Relaxed structures: Ag2Mg2CO

Biaxial strain was applied to Ag2Mg2CO in the (0001) plane. Positive strain is tensile. Indices refer to the conventional cell of the ordered crystal (R3m). The atoms and the rest of the lattice relaxed, so that the only stress is the imposed one.

Ag2Mg2CO (R3m), -0.8% biaxial strain in the (0001) plane, relaxed in PBEsol (VASP):
{"group": "R3m", "cell": {"a": 3.186, "c": 30.138}, "sites": [["Ag", "3a", 0, 0, 0.1212], ["Ag", "3a", 0, 0, 0.6099], ["C", "3a", 0, 0, 0.4929], ["Mg", "3a", 0, 0, 0.362], ["Mg", "3a", 0, 0, 0.8694], ["O", "3a", 0, 0, 0.0447]]}

Ag2Mg2CO (R3m), +0.8% biaxial strain in the (0001) plane, relaxed in PBEsol (VASP):
{"group": "R3m", "cell": {"a": 3.237, "c": 29.715}, "sites": [["Ag", "3a", 0, 0, 0.1221], ["Ag", "3a", 0, 0, 0.6094], ["C", "3a", 0, 0, 0.4929], ["Mg", "3a", 0, 0, 0.363], ["Mg", "3a", 0, 0, 0.8689], ["O", "3a", 0, 0, 0.0436]]}

Ag2Mg2CO (R3m), +1.6% biaxial strain in the (0001) plane, relaxed in PBEsol (VASP):
{"group": "R3m", "cell": {"a": 3.263, "c": 29.509}, "sites": [["Ag", "3a", 0, 0, 0.1226], ["Ag", "3a", 0, 0, 0.6092], ["C", "3a", 0, 0, 0.4929], ["Mg", "3a", 0, 0, 0.3637], ["Mg", "3a", 0, 0, 0.8687], ["O", "3a", 0, 0, 0.0429]]}

Ag2Mg2CO (R3m), +1.6% biaxial strain in the (0001) plane, other dimensions held, relaxed in PBEsol (VASP):
{"group": "R3m", "cell": {"a": 3.263, "c": 29.929}, "sites": [["Ag", "3a", 0, 0, 0.1226], ["Ag", "3a", 0, 0, 0.6087], ["C", "3a", 0, 0, 0.4927], ["Mg", "3a", 0, 0, 0.3644], ["Mg", "3a", 0, 0, 0.8682], ["O", "3a", 0, 0, 0.0434]]}
